Relaxed structures: MgHgSe2

In MgHgSe2, a fraction x of the Mg atoms was replaced by Cd. Every composition used one cell of 16 atoms with 4 of these sites, and the atoms and the lattice relaxed.

MgHgSe2 (C2/c), relaxed in PBEsol (VASP):
{"group": "C2/c", "cell": {"a": 6.977, "b": 4.246, "c": 13.238, "beta": 95.79}, "sites": [["Hg", "4c", 0.25, 0.25, 0], ["Mg", "4e", 0, 0.3076, 0.25], ["Se", "8f", 0.1719, 0.1074, 0.64]]}

CdHgSe2 (C2/c), relaxed in PBEsol (VASP):
{"group": "C2/c", "cell": {"a": 7.115, "b": 4.46, "c": 13.243, "beta": 101.13}, "sites": [["Cd", "4e", 0, 0.2198, 0.25], ["Hg", "4c", 0.25, 0.25, 0], ["Se", "8f", 0.1755, 0.1242, 0.6284]]}
